Relaxed structures: Cr2OSe

In Cr2OSe, the spins of the Cr atoms were started parallel, alternating in sign from one plane of Cr to the next, or absent. Indices refer to the conventional cell of the ordered crystal (P-4m2). The atoms, the lattice and the sizes of the moments relaxed in each state.

Cr2OSe (P-4m2), spins ferromagnetic, relaxed in LDA:
{"group": "P-4m2", "cell": {"a": 3.206, "c": 5.72}, "sites": [["Cr", "2g", 0, 0.5, 0.6813], ["O", "1c", 0.5, 0.5, 0.5], ["Se", "1b", 0.5, 0.5, 0]]}

Cr2OSe (P-4m2), spins alternating (100) planes, relaxed in LDA:
{"group": "P-4m2", "cell": {"a": 3.231, "c": 5.569}, "sites": [["Cr", "2g", 0, 0.5, 0.3307], ["O", "1c", 0.5, 0.5, 0.5], ["Se", "1b", 0.5, 0.5, 0]]}

Cr2OSe (started in P-4m2), spins alternating (110) planes, relaxed in LDA:
{"group": "C222", "cell": {"a": 4.323, "b": 4.714, "c": 5.728}, "sites": [["Cr", "4k", 0.25, 0.25, 0.6781], ["O", "2c", 0, 0.5, 0.5], ["Se", "2b", 0, 0.5, 0]]}

Cr2OSe (P-4m2), no spin, relaxed in LDA:
{"group": "P-4m2", "cell": {"a": 3.132, "c": 5.496}, "sites": [["Cr", "2g", 0, 0.5, 0.6626], ["O", "1c", 0.5, 0.5, 0.5], ["Se", "1b", 0.5, 0.5, 0]]}
